Relaxed structures: SnGe4Si7

In SnGe4Si7, one Si atom in 28 (site 1 of 7) was replaced by As or Pb. All runs used one cell of 48 atoms, in which the atoms and the lattice relaxed.

SnGe4Si7 (P3m1), relaxed in SOGGA (VASP):
{"group": "P3m1", "cell": {"a": 3.939, "c": 19.342}, "sites": [["Ge", "1a", 0, 0, 0.8802], ["Ge", "1b", "1/3", "2/3", 0.0867], ["Ge", "1c", "2/3", "1/3", 0.0435], ["Ge", "1c", "2/3", "1/3", 0.5278], ["Si", "1a", 0, 0, 0.247], ["Si", "1a", 0, 0, 0.3683], ["Si", "1a", 0, 0, 0.7563], ["Si", "1b", "1/3", "2/3", 0.2102], ["Si", "1b", "1/3", "2/3", 0.7189], ["Si", "1c", "2/3", "1/3", 0.4051], ["Si", "1c", "2/3", "1/3", 0.9203], ["Sn", "1b", "1/3", "2/3", 0.5858]]}

As substituting for Si (site 1 of 7) in SnGe4Si7 (P3m1), 1 in 28, relaxed in r2SCAN (VASP):
{"group": "P3m1", "cell": {"a": 7.948, "c": 19.39}, "sites": [["As", "1a", 0, 0, 0.0808], ["Ge", "1a", 0, 0, 0.4708], ["Ge", "1a", 0, 0, 0.953], ["Ge", "1b", "1/3", "2/3", 0.9128], ["Ge", "1c", "2/3", "1/3", 0.1213], ["Ge", "3d", 0.001, 0.5005, 0.9563], ["Ge", "3d", 0.1732, 0.3464, 0.1219], ["Ge", "3d", 0.336, 0.168, 0.9131], ["Ge", "3d", 0.5002, 0.0003, 0.4708], ["Si", "1a", 0, 0, 0.5935], ["Si", "1b", "1/3", "2/3", 0.2821], ["Si", "1b", "1/3", "2/3", 0.7891], ["Si", "1c", "2/3", "1/3", 0.2451], ["Si", "1c", "2/3", "1/3", 0.6307], ["Si", "1c", "2/3", "1/3", 0.7524], ["Si", "3d", 0, 0.5, 0.5935], ["Si", "3d", 0.1666, 0.3332, 0.2458], ["Si", "3d", 0.1667, 0.3334, 0.6306], ["Si", "3d", 0.1667, 0.3335, 0.7522], ["Si", "3d", 0.3329, 0.1664, 0.7893], ["Si", "3d", 0.3339, 0.167, 0.282], ["Si", "3d", 0.5016, 0.0033, 0.0794], ["Sn", "1b", "1/3", "2/3", 0.4161], ["Sn", "3d", 0.3331, 0.1666, 0.4159]]}

As substituting for Si (site 1 of 7) in SnGe4Si7 (P3m1), 1 in 28, relaxed in PBEsol (GPAW):
{"group": "P3m1", "cell": {"a": 7.921, "c": 19.463}, "sites": [["As", "1a", 0, 0, 0.0802], ["Ge", "1a", 0, 0, 0.4717], ["Ge", "1a", 0, 0, 0.9526], ["Ge", "1b", "1/3", "2/3", 0.9121], ["Ge", "1c", "2/3", "1/3", 0.1214], ["Ge", "3d", 0.0011, 0.5006, 0.9562], ["Ge", "3d", 0.1728, 0.3457, 0.1219], ["Ge", "3d", 0.3364, 0.1682, 0.9126], ["Ge", "3d", 0.5001, 0.0001, 0.472], ["Si", "1a", 0, 0, 0.5947], ["Si", "1b", "1/3", "2/3", 0.2815], ["Si", "1b", "1/3", "2/3", 0.7885], ["Si", "1c", "2/3", "1/3", 0.2451], ["Si", "1c", "2/3", "1/3", 0.6313], ["Si", "1c", "2/3", "1/3", 0.7525], ["Si", "3d", 0.0002, 0.5001, 0.5949], ["Si", "3d", 0.1663, 0.3326, 0.2458], ["Si", "3d", 0.1667, 0.3334, 0.7523], ["Si", "3d", 0.1667, 0.3334, 0.6314], ["Si", "3d", 0.3329, 0.1664, 0.7889], ["Si", "3d", 0.3338, 0.1669, 0.282], ["Si", "3d", 0.5018, 0.0036, 0.0788], ["Sn", "1b", "1/3", "2/3", 0.4146], ["Sn", "3d", 0.3335, 0.1668, 0.4147]]}

As substituting for Si (site 1 of 7) in SnGe4Si7 (P3m1), 1 in 28, relaxed in SOGGA (VASP):
{"group": "P3m1", "cell": {"a": 7.892, "c": 19.308}, "sites": [["As", "1a", 0, 0, 0.0804], ["Ge", "1a", 0, 0, 0.4722], ["Ge", "1a", 0, 0, 0.9525], ["Ge", "1b", "1/3", "2/3", 0.9122], ["Ge", "1c", "2/3", "1/3", 0.1212], ["Ge", "3d", 0.0012, 0.5006, 0.956], ["Ge", "3d", 0.173, 0.346, 0.1216], ["Ge", "3d", 0.3363, 0.1682, 0.9127], ["Ge", "3d", 0.5001, 0.0001, 0.4724], ["Si", "1a", 0, 0, 0.5951], ["Si", "1b", "1/3", "2/3", 0.2808], ["Si", "1b", "1/3", "2/3", 0.7885], ["Si", "1c", "2/3", "1/3", 0.245], ["Si", "1c", "2/3", "1/3", 0.6314], ["Si", "1c", "2/3", "1/3", 0.7531], ["Si", "3d", 0.0001, 0.5001, 0.5953], ["Si", "3d", 0.1663, 0.3327, 0.2454], ["Si", "3d", 0.1666, 0.3333, 0.7528], ["Si", "3d", 0.1667, 0.3334, 0.6314], ["Si", "3d", 0.3327, 0.1664, 0.7889], ["Si", "3d", 0.3341, 0.167, 0.2812], ["Si", "3d", 0.5018, 0.0037, 0.0789], ["Sn", "1b", "1/3", "2/3", 0.4145], ["Sn", "3d", 0.3335, 0.1667, 0.4146]]}

Pb substituting for Si (site 1 of 7) in SnGe4Si7 (P3m1), 1 in 28, relaxed in r2SCAN (VASP):
{"group": "P3m1", "cell": {"a": 7.965, "c": 19.543}, "sites": [["Ge", "1a", 0, 0, 0.4707], ["Ge", "1a", 0, 0, 0.9444], ["Ge", "1b", "1/3", "2/3", 0.9131], ["Ge", "1c", "2/3", "1/3", 0.1213], ["Ge", "3d", 0.001, 0.5005, 0.9571], ["Ge", "3d", 0.1776, 0.3552, 0.1247], ["Ge", "3d", 0.3389, 0.1694, 0.9108], ["Ge", "3d", 0.5007, 0.0014, 0.4711], ["Pb", "1a", 0, 0, 0.0788], ["Si", "1a", 0, 0, 0.5929], ["Si", "1b", "1/3", "2/3", 0.2874], ["Si", "1b", "1/3", "2/3", 0.7897], ["Si", "1c", "2/3", "1/3", 0.2452], ["Si", "1c", "2/3", "1/3", 0.6292], ["Si", "1c", "2/3", "1/3", 0.7489], ["Si", "3d", 0.0009, 0.5005, 0.0808], ["Si", "3d", 0.1667, 0.3335, 0.7516], ["Si", "3d", 0.1668, 0.3335, 0.6305], ["Si", "3d", 0.1688, 0.3375, 0.2473], ["Si", "3d", 0.3335, 0.1667, 0.2827], ["Si", "3d", 0.3366, 0.1683, 0.788], ["Si", "3d", 0.5001, 0.0003, 0.5927], ["Sn", "1b", "1/3", "2/3", 0.4189], ["Sn", "3d", 0.3332, 0.1666, 0.4159]]}

Pb substituting for Si (site 1 of 7) in SnGe4Si7 (P3m1), 1 in 28, relaxed in PBEsol (GPAW):
{"group": "P3m1", "cell": {"a": 7.954, "c": 19.538}, "sites": [["Ge", "1a", 0, 0, 0.4718], ["Ge", "1a", 0, 0, 0.943], ["Ge", "1b", "1/3", "2/3", 0.9127], ["Ge", "1c", "2/3", "1/3", 0.1209], ["Ge", "3d", 0.0008, 0.5004, 0.9568], ["Ge", "3d", 0.1773, 0.3547, 0.1245], ["Ge", "3d", 0.3395, 0.1698, 0.9103], ["Ge", "3d", 0.5009, 0.0018, 0.4723], ["Pb", "1a", 0, 0, 0.0775], ["Si", "1a", 0, 0, 0.5946], ["Si", "1b", "1/3", "2/3", 0.2869], ["Si", "1b", "1/3", "2/3", 0.7891], ["Si", "1c", "2/3", "1/3", 0.245], ["Si", "1c", "2/3", "1/3", 0.6295], ["Si", "1c", "2/3", "1/3", 0.749], ["Si", "3d", 0.0005, 0.5002, 0.0804], ["Si", "3d", 0.1668, 0.3335, 0.7522], ["Si", "3d", 0.1669, 0.3338, 0.6313], ["Si", "3d", 0.1687, 0.3374, 0.2472], ["Si", "3d", 0.3332, 0.1666, 0.2823], ["Si", "3d", 0.3365, 0.1683, 0.7873], ["Si", "3d", 0.5002, 0.0004, 0.5945], ["Sn", "1b", "1/3", "2/3", 0.4181], ["Sn", "3d", 0.3331, 0.1665, 0.415]]}

Pb substituting for Si (site 1 of 7) in SnGe4Si7 (P3m1), 1 in 28, relaxed in SOGGA (VASP):
{"group": "P3m1", "cell": {"a": 7.92, "c": 19.433}, "sites": [["Ge", "1a", 0, 0, 0.4724], ["Ge", "1a", 0, 0, 0.9426], ["Ge", "1b", "1/3", "2/3", 0.9126], ["Ge", "1c", "2/3", "1/3", 0.1206], ["Ge", "3d", 0.0009, 0.5005, 0.9567], ["Ge", "3d", 0.178, 0.356, 0.1243], ["Ge", "3d", 0.3398, 0.1699, 0.9103], ["Ge", "3d", 0.5011, 0.0022, 0.4727], ["Pb", "1a", 0, 0, 0.0776], ["Si", "1a", 0, 0, 0.5949], ["Si", "1b", "1/3", "2/3", 0.287], ["Si", "1b", "1/3", "2/3", 0.7891], ["Si", "1c", "2/3", "1/3", 0.2446], ["Si", "1c", "2/3", "1/3", 0.6296], ["Si", "1c", "2/3", "1/3", 0.7493], ["Si", "3d", 0.0004, 0.5002, 0.0802], ["Si", "3d", 0.1667, 0.3334, 0.7526], ["Si", "3d", 0.1669, 0.3339, 0.6314], ["Si", "3d", 0.1688, 0.3377, 0.2468], ["Si", "3d", 0.3331, 0.1665, 0.2818], ["Si", "3d", 0.3366, 0.1683, 0.7874], ["Si", "3d", 0.5002, 0.0003, 0.5947], ["Sn", "1b", "1/3", "2/3", 0.4184], ["Sn", "3d", 0.3328, 0.1664, 0.4148]]}
